Tetragonal Mn3GeC from first principles

The starting structure is Materials Project mp-22706.

VASP relaxed the atoms and the lattice in PBE, with PBE PAW potentials (C, Mn_pv, Ge_d), a 520 eV cutoff, Gaussian smearing of 0.1 eV and 7×7×7 k-points along the computed cell's own vectors. The spins are collinear and spin–orbit coupling is left out, so no moment has an orbital part. An atom's moment is the part within a sphere round it, so the atoms' moments needn't add up to the cell's. In a test, such moments on V to Ni lay typically 0.2 to 0.4 μB from measured ordered moments. In a test, a search of spin orders like the one below ended with antiparallel spins for three in four known antiferromagnets, and with parallel ones for seven in eight ferromagnets.

Computing times, on virtual CPUs of a shared Intel Xeon server
Method | k-points | Work | Runs | Total CPU time
PBE (VASP) | 7×7×7 | 1 cell of 10 atoms, relaxed | 7 | 8.3 h
A total includes any relaxation, mostly from another method's geometry, and further runs for band edges, spin states, other properties or references, whose cells and meshes can differ.

The PBE formation energy is against the pure elements, each relaxed by the same method, and has no fitted corrections. In a test on known compounds, such values lay typically 0.05 eV per atom from measured enthalpies, and over 0.18 in one case of ten. It doesn't show whether the crystal is stable against other compounds.

Net spin moment of the 10-atom cell: PBE gives 10.43 μB
Formation energy: PBE gives −0.072 eV/atom
Volume: PBE gives 11.20 Å³ per atom

In PBE the state given has parallel spins, and no gap or one of under 0.1 eV. Its spins started with sizes of 4 μB on Mn. The crystal was first relaxed from a start with parallel spins, and two other patterns of signs were then tried at that geometry. The first state is the one given. The nearest other had antiparallel spins that cancel, and lay 24 meV per atom of Mn above it. An order that wasn't tried may lie lower. The relaxation kept the symmetry of the atoms and their starting spins. Any distortions of under 0.02 Å were then averaged out.

The crystal is tetragonal (I4/mcm). Its 10-atom cell in fractional coordinates:
a, b, c = 5.493, 5.493, 5.493 Å; α, β, γ = 122.73°, 122.73°, 85.33°
C 0.5 0.5 0
C 0 0 0
Mn 0.3143 0.1857 0.5
Mn 0.1857 0.6857 0.8713
Mn 0.6857 0.8143 0.5
Mn 0.75 0.75 0
Mn 0.8143 0.3143 0.1287
Mn 0.25 0.25 0
Ge 0.75 0.25 0.5
Ge 0.25 0.75 0.5

Spin moments in μB, in the same order of atoms:
PBE: −0.14 −0.14 1.67 1.67 1.67 2.19 1.67 2.19 −0.15 −0.15

The measured lattice constant a is 5.38 Å (Boller, 1968), while PBE gives 5.265 Å. The measured lattice constant c is 8.068 Å (Boller, 1968), while PBE gives 8.078 Å.